C3H3IN2O3 (P21/m)

C3H3IN2O3 was modelled from C3H3BrN2O3 (P21) by replacing Br by I.

Method
The geometry is from HSE06+D3 (VASP, 520 eV cutoff) under symmetry constraints. Single-point runs followed with the hybrid RS-DDH (VASP). Values from r2SCAN+D3(BJ) (our DFT code) and r2SCAN+rVV10 (our DFT code) follow a separate relaxation.

Computing times, on virtual CPUs of a shared Intel Xeon server
Method | k-points | One run
HSE06+D3 (VASP) | 3×3×3 | not given
r2SCAN+D3(BJ) (our DFT code) | 4×4×4 | 2.1 min on 1 CPU
r2SCAN+rVV10 (our DFT code) | 4×4×4 | 65 s on 1 CPU
RS-DDH (VASP) | 2×2×2 | not given
One run is the wall time to compute the 24-atom cell from scratch, at fixed geometry with those k-points, plus any analysis of its bands, orbitals and charges, which differs between methods. One run of RS-DDH (VASP) leaves out the run for its permittivity. Semilocal runs correct the energies, forces and stresses of HSE06+D3 (VASP) for a coarse k-mesh, and a single run's time leaves them out.

Spin-orbit coupling is left out of the properties listed below, though the crystal holds I. The formation energy's elemental references include diamond-cubic C and the I2 molecule. HSE06+D3 (VASP): In tests on layered crystals, this functional mostly had a layer's own lattice within 1%, but put the layers 2 to 3% too far apart. RS-DDH is a range-separated dielectric-dependent hybrid on PBE, with a quarter of exact exchange within the Thomas-Fermi range and a share 1/ε∞ beyond it. By the cell's electronic permittivity in r2SCAN, 1/ε∞ is 36.2%. The HSE06+D3 k-mesh is coarse, which can put its gap about 0.05 eV off.

Structure
data_C3H3IN2O3
_symmetry_space_group_name_H-M 'P21/m'
_symmetry_Int_Tables_number 11
_cell_length_a 7.003
_cell_length_b 6.704
_cell_length_c 7.209
_cell_angle_alpha 90
_cell_angle_beta 107.71
_cell_angle_gamma 90
loop_
_atom_site_label
_atom_site_fract_x
_atom_site_fract_y
_atom_site_fract_z
H1 0.207 0.25 0.2044
H2 0.0173 0.1165 0.2713
C1 0.3925 0.75 0.2341
C2 0.051 0.25 0.2007
C3 0.2582 0.75 0.0412
N1 0.6464 0.25 0.0884
N2 0.4253 0.25 0.7846
O1 0.0627 0.75 0.0023
O2 0.5547 0.75 0.014
O3 0.2555 0.25 0.6715
I1 0.6631 0.25 0.5042

Properties
Method | Band gap (eV) | Formation energy (eV/atom) | Volume per atom (Å³)
HSE06+D3 | 3.92 | n/a | 13.43
r2SCAN+D3(BJ) | 3.01 | −0.091 | 12.93
r2SCAN+rVV10 | 2.95 | −0.098 | 12.55
RS-DDH | 5.42 | n/a | n/a

The machine-learned potential SevenNet-0+D3(BJ) has no result, as it relaxes the crystal to another structure.